Relaxed structures: Ir2RhAl8

The outermost plane of Al on both faces of a (001) film of Ir2RhAl8 was replaced by Ti, Ga or Pt. The film has 22 atoms in its cell. They relaxed, at the in-plane lattice that an earlier step gave it.

A (001) film of Ir2RhAl8, about 11 Å thick (on the ordered crystal's own axes), relaxed in PBEsol:
22
Lattice="3.9679 0 0 0 7.2118 0 0 0 23.0801" pbc="T T F"
Ir 0 0 6.745
Al 1.984 1.512 6.802
Al 1.984 5.7 6.802
Al 0 3.606 6.994
Al 0 1.38 8.721
Rh 1.984 3.606 8.718
Al 0 5.832 8.721
Al 0 3.606 10.331
Al 1.984 1.592 10.528
Al 1.984 5.619 10.528
Ir 0 0 10.941
Ir 1.984 3.606 12.139
Al 0 2.014 12.552
Al 0 5.198 12.552
Al 1.984 0 12.749
Rh 0 0 14.362
Al 1.984 2.226 14.359
Al 1.984 4.986 14.359
Al 1.984 0 16.086
Al 0 2.094 16.279
Ir 1.984 3.606 16.335
Al 0 5.117 16.279

A (001) film of Ir2RhAl8, about 11 Å thick (on the ordered crystal's own axes), relaxed in r2SCAN:
22
Lattice="3.9679 0 0 0 7.2118 0 0 0 23.0801" pbc="T T F"
Ir 0 0 6.739
Al 1.984 1.515 6.801
Al 1.984 5.697 6.801
Al 0 3.606 7.003
Al 0 1.383 8.714
Rh 1.984 3.606 8.7
Al 0 5.829 8.714
Al 0 3.606 10.332
Al 1.984 1.597 10.534
Al 1.984 5.615 10.534
Ir 0 0 10.93
Ir 1.984 3.606 12.15
Al 0 2.009 12.546
Al 0 5.203 12.546
Al 1.984 0 12.748
Rh 0 0 14.38
Al 1.984 2.223 14.366
Al 1.984 4.989 14.366
Al 1.984 0 16.077
Al 0 2.091 16.279
Ir 1.984 3.606 16.341
Al 0 5.121 16.279

A (001) film of Ir2RhAl8, about 11 Å thick (on the ordered crystal's own axes), with Ti for the outermost Al, spin-polarized, relaxed in PBEsol:
22
Lattice="3.9679 0 0 0 7.2118 0 0 0 22.5896" pbc="T T F"
Ti 1.984 1.581 6.371
Ti 1.984 5.63 6.371
Ir 0 0 6.492
Ti 0 3.606 6.769
Al 0 1.416 8.473
Al 0 5.796 8.473
Rh 1.984 3.606 8.626
Al 0 3.606 10.117
Al 1.984 1.572 10.28
Al 1.984 5.64 10.28
Ir 0 0 10.723
Ir 1.984 3.606 11.866
Al 0 2.034 12.309
Al 0 5.178 12.309
Al 1.984 0 12.473
Rh 0 0 13.964
Al 1.984 2.19 14.116
Al 1.984 5.022 14.116
Ti 1.984 0 15.821
Ir 1.984 3.606 16.097
Ti 0 2.025 16.218
Ti 0 5.187 16.218

A (001) film of Ir2RhAl8, about 11 Å thick (on the ordered crystal's own axes), with Ti for the outermost Al, spin-polarized, relaxed in r2SCAN (doubtful):
22
Lattice="3.9679 0 0 0 7.2118 0 0 0 22.5896" pbc="T T F"
Ti 1.984 1.604 6.312
Ti 1.984 5.608 6.312
Ir 0 0 6.485
Ti 0 3.606 6.716
Al 0 1.42 8.468
Al 0 5.792 8.468
Rh 1.984 3.606 8.637
Al 0 3.606 10.116
Al 1.984 1.577 10.287
Al 1.984 5.635 10.287
Ir 0 0 10.719
Ir 1.984 3.606 11.871
Al 0 2.029 12.303
Al 0 5.183 12.303
Al 1.984 0 12.474
Rh 0 0 13.953
Al 1.984 2.186 14.121
Al 1.984 5.026 14.121
Ti 1.984 0 15.873
Ir 1.984 3.606 16.105
Ti 0 2.002 16.277
Ti 0 5.21 16.277

A (001) film of Ir2RhAl8, about 11 Å thick (on the ordered crystal's own axes), with Ga for the outermost Al, relaxed in PBEsol:
22
Lattice="3.9679 0 0 0 7.2118 0 0 0 22.5896" pbc="T T F"
Ir 0 0 6.51
Ga 0 3.606 6.539
Ga 1.984 1.535 6.554
Ga 1.984 5.677 6.554
Al 0 1.41 8.467
Al 0 5.802 8.467
Rh 1.984 3.606 8.611
Al 0 3.606 10.107
Al 1.984 1.586 10.283
Al 1.984 5.626 10.283
Ir 0 0 10.698
Ir 1.984 3.606 11.891
Al 0 2.02 12.307
Al 0 5.191 12.307
Al 1.984 0 12.482
Rh 0 0 13.978
Al 1.984 2.196 14.123
Al 1.984 5.016 14.123
Ga 0 2.071 16.036
Ga 0 5.141 16.036
Ga 1.984 0 16.05
Ir 1.984 3.606 16.08

A (001) film of Ir2RhAl8, about 11 Å thick (on the ordered crystal's own axes), with Ga for the outermost Al, relaxed in r2SCAN:
22
Lattice="3.9679 0 0 0 7.2118 0 0 0 22.5896" pbc="T T F"
Ir 0 0 6.507
Ga 0 3.606 6.532
Ga 1.984 1.543 6.551
Ga 1.984 5.669 6.551
Al 0 1.411 8.461
Al 0 5.801 8.461
Rh 1.984 3.606 8.614
Al 0 3.606 10.11
Al 1.984 1.589 10.289
Al 1.984 5.623 10.289
Ir 0 0 10.69
Ir 1.984 3.606 11.9
Al 0 2.017 12.301
Al 0 5.195 12.301
Al 1.984 0 12.48
Rh 0 0 13.976
Al 1.984 2.195 14.129
Al 1.984 5.016 14.129
Ga 0 2.063 16.039
Ga 0 5.149 16.039
Ga 1.984 0 16.057
Ir 1.984 3.606 16.083

A (001) film of Ir2RhAl8, about 11 Å thick (on the ordered crystal's own axes), with Pt for the outermost Al, relaxed in PBEsol:
22
Lattice="3.9679 0 0 0 7.2118 0 0 0 22.5896" pbc="T T F"
Ir 0 0 6.39
Pt 1.984 1.68 6.85
Pt 1.984 5.531 6.85
Pt 0 3.606 6.981
Al 0 1.408 8.337
Al 0 5.804 8.337
Rh 1.984 3.606 8.857
Al 1.984 1.578 10.249
Al 0 3.606 10.202
Al 1.984 5.634 10.249
Ir 0 0 10.623
Ir 1.984 3.606 11.967
Al 0 2.028 12.341
Al 0 5.184 12.341
Al 1.984 0 12.388
Rh 0 0 13.732
Al 1.984 2.198 14.253
Al 1.984 5.014 14.253
Pt 1.984 0 15.609
Pt 0 1.926 15.739
Pt 0 5.286 15.739
Ir 1.984 3.606 16.2

A (001) film of Ir2RhAl8, about 11 Å thick (on the ordered crystal's own axes), with Pt for the outermost Al, relaxed in r2SCAN:
22
Lattice="3.9679 0 0 0 7.2118 0 0 0 22.5896" pbc="T T F"
Ir 0 0 6.374
Pt 1.984 1.688 6.834
Pt 1.984 5.524 6.834
Pt 0 3.606 6.957
Al 0 1.407 8.319
Al 0 5.804 8.319
Rh 1.984 3.606 8.86
Al 0 3.606 10.203
Al 1.984 1.584 10.255
Al 1.984 5.628 10.255
Ir 0 0 10.61
Ir 1.984 3.606 11.979
Al 0 2.022 12.335
Al 0 5.189 12.335
Al 1.984 0 12.386
Rh 0 0 13.729
Al 1.984 2.199 14.271
Al 1.984 5.013 14.271
Pt 1.984 0 15.633
Pt 0 1.918 15.756
Pt 0 5.294 15.756
Ir 1.984 3.606 16.215
